Relaxed structures: InB7P6As2

Biaxial strain was applied to InB7P6As2 in the (0001) plane. Positive strain is tensile. Indices refer to the conventional cell of the ordered crystal (P3m1). The atoms and the rest of the lattice relaxed, so that the only stress is the imposed one.

InB7P6As2 (P3m1), unstable to distortion according to a learned potential, relaxed in r2SCAN+D3(BJ) (VASP):
{"group": "P3m1", "cell": {"a": 3.176, "c": 24.809}, "sites": [["As", "1b", "1/3", "2/3", 0.1495], ["As", "1c", "2/3", "1/3", 0.902], ["B", "1b", "1/3", "2/3", 0.2877], ["B", "1b", "1/3", "2/3", 0.5002], ["B", "1b", "1/3", "2/3", 0.7126], ["B", "1c", "2/3", "1/3", 0.1822], ["B", "1c", "2/3", "1/3", 0.3939], ["B", "1c", "2/3", "1/3", 0.6064], ["B", "1c", "2/3", "1/3", 0.8188], ["In", "1b", "1/3", "2/3", 0.038], ["P", "1b", "1/3", "2/3", 0.367], ["P", "1b", "1/3", "2/3", 0.5796], ["P", "1b", "1/3", "2/3", 0.7923], ["P", "1c", "2/3", "1/3", 0.2605], ["P", "1c", "2/3", "1/3", 0.4733], ["P", "1c", "2/3", "1/3", 0.6859]]}

InB7P6As2 (P3m1), unstable to distortion according to a learned potential, relaxed in rev-vdW-DF2 (VASP):
{"group": "P3m1", "cell": {"a": 3.194, "c": 25.021}, "sites": [["As", "1b", "1/3", "2/3", 0.1494], ["As", "1c", "2/3", "1/3", 0.9015], ["B", "1b", "1/3", "2/3", 0.2886], ["B", "1b", "1/3", "2/3", 0.5004], ["B", "1b", "1/3", "2/3", 0.7122], ["B", "1c", "2/3", "1/3", 0.1837], ["B", "1c", "2/3", "1/3", 0.3945], ["B", "1c", "2/3", "1/3", 0.6064], ["B", "1c", "2/3", "1/3", 0.818], ["In", "1b", "1/3", "2/3", 0.0358], ["P", "1b", "1/3", "2/3", 0.3676], ["P", "1b", "1/3", "2/3", 0.5796], ["P", "1b", "1/3", "2/3", 0.7916], ["P", "1c", "2/3", "1/3", 0.2614], ["P", "1c", "2/3", "1/3", 0.4737], ["P", "1c", "2/3", "1/3", 0.6856]]}

InB7P6As2 (P3m1), -1.6% biaxial strain in the (0001) plane, relaxed in r2SCAN+D3(BJ) (VASP):
{"group": "P3m1", "cell": {"a": 3.125, "c": 24.868}, "sites": [["As", "1b", "1/3", "2/3", 0.149], ["As", "1c", "2/3", "1/3", 0.9017], ["B", "1b", "1/3", "2/3", 0.2882], ["B", "1b", "1/3", "2/3", 0.5005], ["B", "1b", "1/3", "2/3", 0.7127], ["B", "1c", "2/3", "1/3", 0.1829], ["B", "1c", "2/3", "1/3", 0.3943], ["B", "1c", "2/3", "1/3", 0.6066], ["B", "1c", "2/3", "1/3", 0.8188], ["In", "1b", "1/3", "2/3", 0.0371], ["P", "1b", "1/3", "2/3", 0.3671], ["P", "1b", "1/3", "2/3", 0.5795], ["P", "1b", "1/3", "2/3", 0.792], ["P", "1c", "2/3", "1/3", 0.2607], ["P", "1c", "2/3", "1/3", 0.4733], ["P", "1c", "2/3", "1/3", 0.6856]]}

InB7P6As2 (P3m1), -1.6% biaxial strain in the (0001) plane, relaxed in rev-vdW-DF2 (VASP):
{"group": "P3m1", "cell": {"a": 3.143, "c": 25.114}, "sites": [["As", "1b", "1/3", "2/3", 0.1488], ["As", "1c", "2/3", "1/3", 0.901], ["B", "1b", "1/3", "2/3", 0.2894], ["B", "1b", "1/3", "2/3", 0.5009], ["B", "1b", "1/3", "2/3", 0.7122], ["B", "1c", "2/3", "1/3", 0.1848], ["B", "1c", "2/3", "1/3", 0.3951], ["B", "1c", "2/3", "1/3", 0.6066], ["B", "1c", "2/3", "1/3", 0.8178], ["In", "1b", "1/3", "2/3", 0.0339], ["P", "1b", "1/3", "2/3", 0.368], ["P", "1b", "1/3", "2/3", 0.5795], ["P", "1b", "1/3", "2/3", 0.7912], ["P", "1c", "2/3", "1/3", 0.2618], ["P", "1c", "2/3", "1/3", 0.4738], ["P", "1c", "2/3", "1/3", 0.6853]]}

InB7P6As2 (P3m1), -0.8% biaxial strain in the (0001) plane, relaxed in r2SCAN+D3(BJ) (VASP):
{"group": "P3m1", "cell": {"a": 3.151, "c": 24.836}, "sites": [["As", "1b", "1/3", "2/3", 0.1493], ["As", "1c", "2/3", "1/3", 0.9019], ["B", "1b", "1/3", "2/3", 0.2879], ["B", "1b", "1/3", "2/3", 0.5003], ["B", "1b", "1/3", "2/3", 0.7126], ["B", "1c", "2/3", "1/3", 0.1825], ["B", "1c", "2/3", "1/3", 0.3941], ["B", "1c", "2/3", "1/3", 0.6065], ["B", "1c", "2/3", "1/3", 0.8188], ["In", "1b", "1/3", "2/3", 0.0377], ["P", "1b", "1/3", "2/3", 0.367], ["P", "1b", "1/3", "2/3", 0.5795], ["P", "1b", "1/3", "2/3", 0.7921], ["P", "1c", "2/3", "1/3", 0.2606], ["P", "1c", "2/3", "1/3", 0.4733], ["P", "1c", "2/3", "1/3", 0.6858]]}

InB7P6As2 (P3m1), -0.8% biaxial strain in the (0001) plane, relaxed in rev-vdW-DF2 (VASP):
{"group": "P3m1", "cell": {"a": 3.169, "c": 25.069}, "sites": [["As", "1b", "1/3", "2/3", 0.1491], ["As", "1c", "2/3", "1/3", 0.9012], ["B", "1b", "1/3", "2/3", 0.289], ["B", "1b", "1/3", "2/3", 0.5006], ["B", "1b", "1/3", "2/3", 0.7122], ["B", "1c", "2/3", "1/3", 0.1843], ["B", "1c", "2/3", "1/3", 0.3948], ["B", "1c", "2/3", "1/3", 0.6065], ["B", "1c", "2/3", "1/3", 0.8179], ["In", "1b", "1/3", "2/3", 0.0349], ["P", "1b", "1/3", "2/3", 0.3678], ["P", "1b", "1/3", "2/3", 0.5796], ["P", "1b", "1/3", "2/3", 0.7914], ["P", "1c", "2/3", "1/3", 0.2616], ["P", "1c", "2/3", "1/3", 0.4737], ["P", "1c", "2/3", "1/3", 0.6854]]}

InB7P6As2 (P3m1), +0.8% biaxial strain in the (0001) plane, relaxed in r2SCAN+D3(BJ) (VASP):
{"group": "P3m1", "cell": {"a": 3.202, "c": 24.785}, "sites": [["As", "1b", "1/3", "2/3", 0.1497], ["As", "1c", "2/3", "1/3", 0.9021], ["B", "1b", "1/3", "2/3", 0.2876], ["B", "1b", "1/3", "2/3", 0.5001], ["B", "1b", "1/3", "2/3", 0.7126], ["B", "1c", "2/3", "1/3", 0.182], ["B", "1c", "2/3", "1/3", 0.3938], ["B", "1c", "2/3", "1/3", 0.6063], ["B", "1c", "2/3", "1/3", 0.8188], ["In", "1b", "1/3", "2/3", 0.0381], ["P", "1b", "1/3", "2/3", 0.367], ["P", "1b", "1/3", "2/3", 0.5797], ["P", "1b", "1/3", "2/3", 0.7924], ["P", "1c", "2/3", "1/3", 0.2605], ["P", "1c", "2/3", "1/3", 0.4734], ["P", "1c", "2/3", "1/3", 0.686]]}

InB7P6As2 (P3m1), +0.8% biaxial strain in the (0001) plane, relaxed in rev-vdW-DF2 (VASP):
{"group": "P3m1", "cell": {"a": 3.22, "c": 24.974}, "sites": [["As", "1b", "1/3", "2/3", 0.1496], ["As", "1c", "2/3", "1/3", 0.9018], ["B", "1b", "1/3", "2/3", 0.2882], ["B", "1b", "1/3", "2/3", 0.5003], ["B", "1b", "1/3", "2/3", 0.7123], ["B", "1c", "2/3", "1/3", 0.1831], ["B", "1c", "2/3", "1/3", 0.3942], ["B", "1c", "2/3", "1/3", 0.6063], ["B", "1c", "2/3", "1/3", 0.8182], ["In", "1b", "1/3", "2/3", 0.0365], ["P", "1b", "1/3", "2/3", 0.3675], ["P", "1b", "1/3", "2/3", 0.5797], ["P", "1b", "1/3", "2/3", 0.7919], ["P", "1c", "2/3", "1/3", 0.2611], ["P", "1c", "2/3", "1/3", 0.4736], ["P", "1c", "2/3", "1/3", 0.6858]]}

InB7P6As2 (P3m1), +1.6% biaxial strain in the (0001) plane, relaxed in r2SCAN+D3(BJ) (VASP):
{"group": "P3m1", "cell": {"a": 3.227, "c": 24.763}, "sites": [["As", "1b", "1/3", "2/3", 0.1498], ["As", "1c", "2/3", "1/3", 0.9022], ["B", "1b", "1/3", "2/3", 0.2874], ["B", "1b", "1/3", "2/3", 0.5], ["B", "1b", "1/3", "2/3", 0.7125], ["B", "1c", "2/3", "1/3", 0.1818], ["B", "1c", "2/3", "1/3", 0.3937], ["B", "1c", "2/3", "1/3", 0.6063], ["B", "1c", "2/3", "1/3", 0.8189], ["In", "1b", "1/3", "2/3", 0.0381], ["P", "1b", "1/3", "2/3", 0.367], ["P", "1b", "1/3", "2/3", 0.5798], ["P", "1b", "1/3", "2/3", 0.7926], ["P", "1c", "2/3", "1/3", 0.2605], ["P", "1c", "2/3", "1/3", 0.4734], ["P", "1c", "2/3", "1/3", 0.6861]]}

InB7P6As2 (P3m1), +1.6% biaxial strain in the (0001) plane, relaxed in rev-vdW-DF2 (VASP):
{"group": "P3m1", "cell": {"a": 3.245, "c": 24.935}, "sites": [["As", "1b", "1/3", "2/3", 0.1498], ["As", "1c", "2/3", "1/3", 0.902], ["B", "1b", "1/3", "2/3", 0.2879], ["B", "1b", "1/3", "2/3", 0.5001], ["B", "1b", "1/3", "2/3", 0.7123], ["B", "1c", "2/3", "1/3", 0.1826], ["B", "1c", "2/3", "1/3", 0.394], ["B", "1c", "2/3", "1/3", 0.6063], ["B", "1c", "2/3", "1/3", 0.8183], ["In", "1b", "1/3", "2/3", 0.0368], ["P", "1b", "1/3", "2/3", 0.3674], ["P", "1b", "1/3", "2/3", 0.5798], ["P", "1b", "1/3", "2/3", 0.7922], ["P", "1c", "2/3", "1/3", 0.261], ["P", "1c", "2/3", "1/3", 0.4736], ["P", "1c", "2/3", "1/3", 0.6859]]}

InB7P6As2 (P3m1), +1.6% biaxial strain in the (0001) plane, other dimensions held, relaxed in r2SCAN+D3(BJ) (VASP):
{"group": "P3m1", "cell": {"a": 3.227, "c": 24.809}, "sites": [["As", "1b", "1/3", "2/3", 0.1502], ["As", "1c", "2/3", "1/3", 0.9016], ["B", "1b", "1/3", "2/3", 0.2877], ["B", "1b", "1/3", "2/3", 0.5], ["B", "1b", "1/3", "2/3", 0.7122], ["B", "1c", "2/3", "1/3", 0.1822], ["B", "1c", "2/3", "1/3", 0.3938], ["B", "1c", "2/3", "1/3", 0.6061], ["B", "1c", "2/3", "1/3", 0.8184], ["In", "1b", "1/3", "2/3", 0.0387], ["P", "1b", "1/3", "2/3", 0.3672], ["P", "1b", "1/3", "2/3", 0.5796], ["P", "1b", "1/3", "2/3", 0.7921], ["P", "1c", "2/3", "1/3", 0.2608], ["P", "1c", "2/3", "1/3", 0.4734], ["P", "1c", "2/3", "1/3", 0.6858]]}

InB7P6As2 (P3m1), +1.6% biaxial strain in the (0001) plane, other dimensions held, relaxed in rev-vdW-DF2 (VASP):
{"group": "P3m1", "cell": {"a": 3.245, "c": 25.022}, "sites": [["As", "1b", "1/3", "2/3", 0.1506], ["As", "1c", "2/3", "1/3", 0.901], ["B", "1b", "1/3", "2/3", 0.2884], ["B", "1b", "1/3", "2/3", 0.5001], ["B", "1b", "1/3", "2/3", 0.7117], ["B", "1c", "2/3", "1/3", 0.1834], ["B", "1c", "2/3", "1/3", 0.3942], ["B", "1c", "2/3", "1/3", 0.606], ["B", "1c", "2/3", "1/3", 0.8175], ["In", "1b", "1/3", "2/3", 0.0378], ["P", "1b", "1/3", "2/3", 0.3677], ["P", "1b", "1/3", "2/3", 0.5795], ["P", "1b", "1/3", "2/3", 0.7914], ["P", "1c", "2/3", "1/3", 0.2615], ["P", "1c", "2/3", "1/3", 0.4736], ["P", "1c", "2/3", "1/3", 0.6854]]}
